Crystal record: Al2Ga2P2AsSb (Cm)

Al2Ga2P2AsSb was built from Ga4P2AsSb (Cm; itself made from Ga2PAs by substitution) by making a 2 + 2 superlattice of Ga and Al (001) planes (on the ordered crystal's own axes).

We optimised the atoms and lattice with plane-wave PBEsol in VASP, keeping the symmetry. We then ran the hybrid HSE06@PBE (GPAW) and rSCAN (GPAW) on the result. For comparison we relaxed it with the machine-learned potential PET-OMAD-S.

Computing times, on virtual CPUs of a shared server
Method | k-points | One run
PBEsol (VASP) | 7×4×7 | not given
rSCAN (GPAW) | 7×4×7 | 5.2 min on 6 CPUs
HSE06@PBE (GPAW) | 4×2×4 | 2.4 min on 2 CPUs
PET-OMAD-S | n/a | under 1 s on 1 CPU
One run is the wall time to compute the 8-atom cell from scratch, at fixed geometry with those k-points, plus any analysis of its bands, orbitals and charges, which differs between methods.

The formation energy's elemental references include orthorhombic P.

data_Al2Ga2P2AsSb
_symmetry_space_group_name_H-M 'Cm'
_symmetry_Int_Tables_number 8
_cell_length_a 13.328
_cell_length_b 4.016
_cell_length_c 6.948
_cell_angle_alpha 90
_cell_angle_beta 100.15
_cell_angle_gamma 90
loop_
_atom_site_label
_atom_site_fract_x
_atom_site_fract_y
_atom_site_fract_z
P1 0.5608 0 0.183
P2 0.0634 0 0.6927
Al1 0.0019 0 0.0023
Ga1 0.7408 0 0.231
Ga2 0.513 0 0.5033
Al2 0.2434 0 0.764
As1 0.8132 0 0.9359
Sb1 0.3135 0 0.4379

Band gap (eV): PBEsol gives 0.50, HSE06@PBE gives 1.24, rSCAN gives 0.90
Formation energy (eV/atom): PBEsol gives −0.323, PET-OMAD-S gives −0.328
Volume per atom (Å³): PBEsol gives 22.88, PET-OMAD-S gives 22.81
Bulk modulus (GPa): PET-OMAD-S gives 67
Harmonic-mean hole mass (m_e): PBEsol gives 0.19

In PBEsol the gap is direct; the conduction edge is mainly Ga s and P s.

At 0 K, PET-OMAD-S finds no imaginary vibration in a supercell of 64 atoms.